Relaxed structures: NbMo3S7Se

One point defect at a time was put into NbMo3S7Se: Se-on-Mo antisite (next to 6 S); Mo interstitial. The perfect cell has 24 atoms. Its lattice was held, and the atoms relaxed.

NbMo3S7Se (Pm), relaxed in r2SCAN+D3(BJ):
{"group": "Pm", "cell": {"a": 5.6, "b": 3.232, "c": 12.263, "beta": 90.05}, "sites": [["Mo", "1a", 0.1635, 0, 0.7539], ["Mo", "1b", 0.3366, 0.5, 0.2485], ["Mo", "1b", 0.6693, 0.5, 0.7538], ["Nb", "1a", 0.8294, 0, 0.2484], ["S", "1a", 0.1716, 0, 0.1234], ["S", "1a", 0.1717, 0, 0.3735], ["S", "1a", 0.8329, 0, 0.8793], ["S", "1a", 0.8329, 0, 0.6291], ["S", "1b", 0.3338, 0.5, 0.8768], ["S", "1b", 0.6622, 0.5, 0.1207], ["S", "1b", 0.6632, 0.5, 0.3765], ["Se", "1b", 0.3329, 0.5, 0.616]]}

NbMo3S7Se (Pm), relaxed in rVV10:
{"group": "Pm", "cell": {"a": 5.678, "b": 3.278, "c": 12.368, "beta": 90.05}, "sites": [["Mo", "1a", 0.336, 0, 0.2484], ["Mo", "1a", 0.6696, 0, 0.7541], ["Mo", "1b", 0.1635, 0.5, 0.7542], ["Nb", "1b", 0.8298, 0.5, 0.2483], ["S", "1a", 0.3339, 0, 0.8777], ["S", "1a", 0.6623, 0, 0.12], ["S", "1a", 0.6633, 0, 0.377], ["S", "1b", 0.1712, 0.5, 0.1224], ["S", "1b", 0.1713, 0.5, 0.3742], ["S", "1b", 0.8329, 0.5, 0.8804], ["S", "1b", 0.8331, 0.5, 0.6286], ["Se", "1a", 0.3331, 0, 0.6146]]}

A neutral Se-on-Mo antisite (next to 6 S) in NbMo3S7Se (Pm), 24-atom cell, relaxed in r2SCAN+D3(BJ):
24
Lattice="0 -6.4637 0 5.5997 -3.2318 -0.0026 -0.0059 3.2318 12.2626" pbc="T T T"
S 3.718 -6.464 1.506
S 0.923 -4.849 1.473
S 3.718 -3.232 1.505
S 0.923 -1.615 1.473
Mo 4.673 -8.079 3.011
Mo 1.835 -6.464 3.015
Mo 4.673 -4.848 3.011
Mo 1.836 -3.232 3.012
S 0.921 -4.845 4.545
S 0.921 -1.618 4.545
Se 3.719 -6.464 4.7
Se 3.724 -3.232 4.699
S 1.685 0 7.54
S 4.603 -4.757 7.633
S 4.603 -1.706 7.633
S 1.897 -3.232 7.665
Mo 3.749 -3.232 9.216
Nb 0.896 -1.541 9.212
Nb 0.896 1.541 9.212
Se 4.329 -6.464 9.256
S 4.626 -4.741 10.826
S 1.902 -3.232 10.759
S 4.626 -1.722 10.826
S 1.728 0 10.849

A neutral Se-on-Mo antisite (next to 6 S) in NbMo3S7Se (Pm), 24-atom cell, relaxed in rVV10:
24
Lattice="0 -6.5552 0 5.678 -3.2776 -0.0024 -0.0055 3.2776 12.3678" pbc="T T T"
S 3.768 -6.555 1.51
S 0.935 -4.918 1.474
S 3.768 -3.278 1.506
S 0.935 -1.637 1.474
Mo 4.737 -8.194 3.034
Mo 1.858 -6.555 3.039
Mo 4.737 -4.917 3.034
Mo 1.859 -3.278 3.035
S 0.931 -4.914 4.591
S 0.931 -1.641 4.591
Se 3.769 -6.555 4.76
Se 3.773 -3.278 4.756
S 1.718 0 7.605
S 4.675 -4.814 7.678
S 1.921 -3.278 7.721
S 4.675 -1.741 7.678
Se 4.389 -6.555 9.344
Mo 3.797 -3.278 9.292
Nb 0.909 -1.565 9.291
Nb 0.909 1.565 9.291
S 4.696 -4.797 10.938
S 1.929 -3.278 10.859
S 4.696 -1.758 10.938
S 1.755 0 10.946

A neutral Mo interstitial in NbMo3S7Se (Pm), 24-atom cell, relaxed in r2SCAN+D3(BJ) (doubtful: the cells may differ in a second way, such as a distortion that only some of them made, so their differences needn't come from the stated change):
25
Lattice="0 -6.4637 0 5.5997 -3.2318 -0.0026 -0.0059 3.2318 12.2626" pbc="T T T"
Mo 5.587 -4.842 0.049
S 1.863 -4.842 1.545
S 4.67 -6.439 1.593
S 4.67 -3.244 1.593
S 1.848 -1.61 1.56
Mo 2.77 -6.44 3.093
Mo 0.031 -4.842 3.095
Mo 2.77 -3.243 3.093
Mo 0.016 -1.61 3.154
S 1.864 -4.842 4.648
S 1.879 -1.61 4.638
Se 4.655 -6.468 4.804
Se 4.655 -3.215 4.804
S 3.666 -4.842 7.727
S 0.952 -3.216 7.696
S 3.659 -1.61 7.745
S 0.952 -0.004 7.696
Nb 5.582 -1.61 9.231
Nb 5.544 -4.842 9.27
Mo 2.785 -3.251 9.306
Mo 2.785 0.031 9.306
S 0.919 -3.218 10.832
S 3.702 -1.61 10.817
S 0.919 -0.002 10.832
S 3.691 -4.842 10.865

A neutral Mo interstitial in NbMo3S7Se (Pm), 24-atom cell, relaxed in rVV10 (doubtful: the cells may differ in a second way, such as a distortion that only some of them made, so their differences needn't come from the stated change):
25
Lattice="0 -6.5552 0 5.678 -3.2776 -0.0024 -0.0055 3.2776 12.3678" pbc="T T T"
Mo 5.665 -4.91 0.05
S 4.735 -6.534 1.612
S 1.891 -4.91 1.56
S 4.735 -3.287 1.612
S 1.88 -1.633 1.574
Mo 2.807 -6.529 3.135
Mo 0.038 -4.91 3.137
Mo 2.807 -3.292 3.135
Mo 0.018 -1.633 3.193
S 1.892 -4.91 4.715
S 1.905 -1.633 4.7
Se 4.722 -6.559 4.879
Se 4.722 -3.262 4.879
S 0.962 -3.263 7.739
S 0.962 -0.003 7.739
S 3.718 -4.91 7.767
S 3.711 -1.633 7.788
Nb 5.619 -4.91 9.333
Nb 5.659 -1.633 9.295
Mo 2.824 -3.3 9.37
Mo 2.824 0.034 9.37
S 0.93 -3.261 10.918
S 3.751 -1.633 10.906
S 0.93 -0.005 10.918
S 3.743 -4.91 10.954
